Relaxed structures: TaWC2

In TaWC2, every W atom was replaced by V, Cr, Nb or Mo. Each began in the structure of TaWC2, and the atoms and the lattice relaxed within its symmetry.

TaWC2 (R-3m), unstable to distortion according to a learned potential, relaxed in LDA (GPAW):
{"group": "R-3m", "cell": {"a": 3.086, "c": 15.084}, "sites": [["C", "6c", 0, 0, 0.2486], ["Ta", "3a", 0, 0, 0], ["W", "3b", 0, 0, 0.5]]}

TaCrC2 (R-3m), spin-polarized, relaxed in LDA (GPAW):
{"group": "R-3m", "cell": {"a": 3.032, "c": 14.224}, "sites": [["C", "6c", 0, 0, 0.2436], ["Cr", "3b", 0, 0, 0.5], ["Ta", "3a", 0, 0, 0]]}

TaMoC2 (R-3m), unstable to distortion according to a learned potential, relaxed in LDA (GPAW):
{"group": "R-3m", "cell": {"a": 3.086, "c": 15.041}, "sites": [["C", "6c", 0, 0, 0.2496], ["Mo", "3b", 0, 0, 0.5], ["Ta", "3a", 0, 0, 0]]}

TaCrC2 (R-3m), held on the lattice of TaWC2, spin-polarized, relaxed in LDA (GPAW):
{"group": "R-3m", "cell": {"a": 3.085, "c": 15.084}, "sites": [["C", "6c", 0, 0, 0.2452], ["Cr", "3b", 0, 0, 0.5], ["Ta", "3a", 0, 0, 0]]}
